Relaxed structures: Sc9Al3N2

One point defect at a time was put into Sc9Al3N2: N vacancy; Sc vacancy (14-fold site); Sc vacancy (13-fold site). The perfect cell has 28 atoms. Its lattice was held, and the atoms relaxed.

A neutral N vacancy in Sc9Al3N2 (P-3m1), 28-atom cell, relaxed in r2SCAN:
27
Lattice="6.2494 0 0 -3.1247 5.4122 0 0 0 15.3432" pbc="T T T"
Sc 0 1.804 2.558
Al 3.125 1.804 2.563
Sc -1.563 4.51 2.558
Sc 1.563 4.51 2.558
Sc 1.586 0.916 5.149
Sc 4.664 0.916 5.149
Al 0 3.608 5.108
Sc 3.125 3.581 5.149
N 3.125 1.804 6.415
Al 0 0 7.678
Sc -1.56 2.707 7.674
Sc 1.56 2.707 7.674
Sc 0 5.41 7.674
N 0 3.608 8.935
Sc 0 1.834 10.197
Al 3.125 1.804 10.241
Sc -1.536 4.495 10.197
Sc 1.536 4.495 10.197
Sc 1.59 0.918 12.807
Sc 4.659 0.918 12.807
Al 0 3.608 12.775
Sc 3.125 3.576 12.807
N 3.125 1.804 14.058
Al 0 0 15.337
Sc 3.125 0.03 15.319
Sc 1.588 2.691 15.319
Sc 4.661 2.691 15.319

A neutral N vacancy in Sc9Al3N2 (P-3m1), 28-atom cell, relaxed in PBEsol:
27
Lattice="6.1961 0 0 -3.0981 5.366 0 0 0 15.1986" pbc="T T T"
Sc 0 1.789 2.534
Al 3.098 1.789 2.537
Sc -1.549 4.472 2.534
Sc 1.549 4.472 2.534
Sc 1.573 0.908 5.094
Sc 4.623 0.908 5.094
Sc 3.098 3.55 5.094
Al 0 3.577 5.066
N 3.098 1.789 6.349
Al 0 0 7.604
Sc -1.548 2.684 7.602
Sc 1.548 2.684 7.602
Sc 0 5.364 7.602
N 0 3.577 8.859
Sc 0 1.819 10.103
Al 3.098 1.789 10.138
Sc -1.523 4.456 10.103
Sc 1.523 4.456 10.103
Sc 1.578 0.911 12.685
Sc 4.619 0.911 12.685
Sc 3.098 3.544 12.685
Al 0 3.577 12.662
N 3.098 1.789 13.924
Al 0 0 15.191
Sc 3.098 0.031 15.179
Sc 1.575 2.668 15.179
Sc 4.621 2.668 15.179

A neutral Sc vacancy (14-fold site) in Sc9Al3N2 (P-3m1), 28-atom cell, relaxed in r2SCAN:
{"group": "C2/m", "cell": {"a": 10.824, "b": 6.249, "c": 15.343, "beta": 90.0}, "sites": [["Al", "2a", 0, 0, 0], ["Al", "2c", 0, 0, 0.5], ["Al", "4i", 0.1643, 0.5, 0.6676], ["Al", "4i", 0.1747, 0.5, 0.1708], ["N", "4i", 0.169, 0.5, 0.4178], ["N", "4i", 0.176, 0.5, 0.9131], ["Sc", "2d", 0, 0.5, 0.5], ["Sc", "4e", 0.25, 0.25, 0], ["Sc", "4f", 0.25, 0.25, 0.5], ["Sc", "4i", 0.1671, 0, 0.667], ["Sc", "4i", 0.1737, 0, 0.1696], ["Sc", "8j", 0.0757, 0.2579, 0.8456], ["Sc", "8j", 0.0856, 0.2573, 0.3344]]}

A neutral Sc vacancy (14-fold site) in Sc9Al3N2 (P-3m1), 28-atom cell, relaxed in PBEsol:
{"group": "C2/m", "cell": {"a": 10.732, "b": 6.196, "c": 15.199, "beta": 90.0}, "sites": [["Al", "2a", 0, 0, 0], ["Al", "2c", 0, 0, 0.5], ["Al", "4i", 0.1641, 0.5, 0.6673], ["Al", "4i", 0.1738, 0.5, 0.17], ["N", "4i", 0.1689, 0.5, 0.4173], ["N", "4i", 0.1751, 0.5, 0.9134], ["Sc", "2d", 0, 0.5, 0.5], ["Sc", "4e", 0.25, 0.25, 0], ["Sc", "4f", 0.25, 0.25, 0.5], ["Sc", "4i", 0.1672, 0, 0.6669], ["Sc", "4i", 0.1732, 0, 0.1695], ["Sc", "8j", 0.0762, 0.2578, 0.8448], ["Sc", "8j", 0.0855, 0.2572, 0.3342]]}

A neutral Sc vacancy (13-fold site) in Sc9Al3N2 (P-3m1), 28-atom cell, relaxed in r2SCAN:
27
Lattice="6.2494 0 0 -3.1247 5.4122 0 0 0 15.3432" pbc="T T T"
Sc 3.022 0.037 0.118
Sc 4.603 2.777 0.118
N 0.054 3.577 1.25
Sc -0.043 1.88 2.525
Sc 1.475 4.509 2.525
Al 3.114 1.81 2.576
Sc 1.661 0.868 5.043
Sc 3.203 3.539 5.043
Al 0.086 3.558 5.135
Sc 4.714 0.886 5.184
N 3.138 1.796 6.376
Sc 1.59 2.69 7.648
Sc -1.536 2.706 7.652
Al -3.091 5.393 7.651
Sc 0.013 5.39 7.652
N 0.028 3.592 8.928
Sc 0.013 1.83 10.199
Al 3.131 1.8 10.241
Sc -1.523 4.487 10.189
Sc 1.547 4.486 10.199
Sc 1.565 0.91 12.84
Al -0.024 3.622 12.776
Sc 3.12 3.602 12.84
Sc 4.625 0.938 12.861
N 3.103 1.817 14.112
Al 6.175 0.043 15.292
Sc 1.517 2.732 15.302

A neutral Sc vacancy (13-fold site) in Sc9Al3N2 (P-3m1), 28-atom cell, relaxed in PBEsol:
27
Lattice="6.1961 0 0 -3.0981 5.366 0 0 0 15.1986" pbc="T T T"
Sc 3.007 0.032 0.103
Sc 4.574 2.746 0.103
N 0.05 3.548 1.25
Al 3.086 1.795 2.547
Sc -0.042 1.86 2.503
Sc 1.466 4.473 2.503
Sc 1.641 0.863 5
Sc 3.171 3.514 5
Sc 4.666 0.883 5.133
Al 0.082 3.53 5.088
N 3.106 1.784 6.313
Sc -1.527 2.684 7.582
Sc 1.573 2.669 7.582
Al -3.068 5.349 7.577
Sc 0.01 5.347 7.582
N 0.024 3.564 8.852
Sc 0.011 1.816 10.105
Al 3.104 1.785 10.14
Sc -1.511 4.45 10.097
Sc 1.531 4.449 10.105
Sc 1.558 0.899 12.716
Sc 4.591 0.927 12.728
Al -0.021 3.59 12.662
Sc 3.099 3.567 12.716
N 3.081 1.798 13.975
Al 6.125 0.041 15.155
Sc 1.511 2.705 15.158
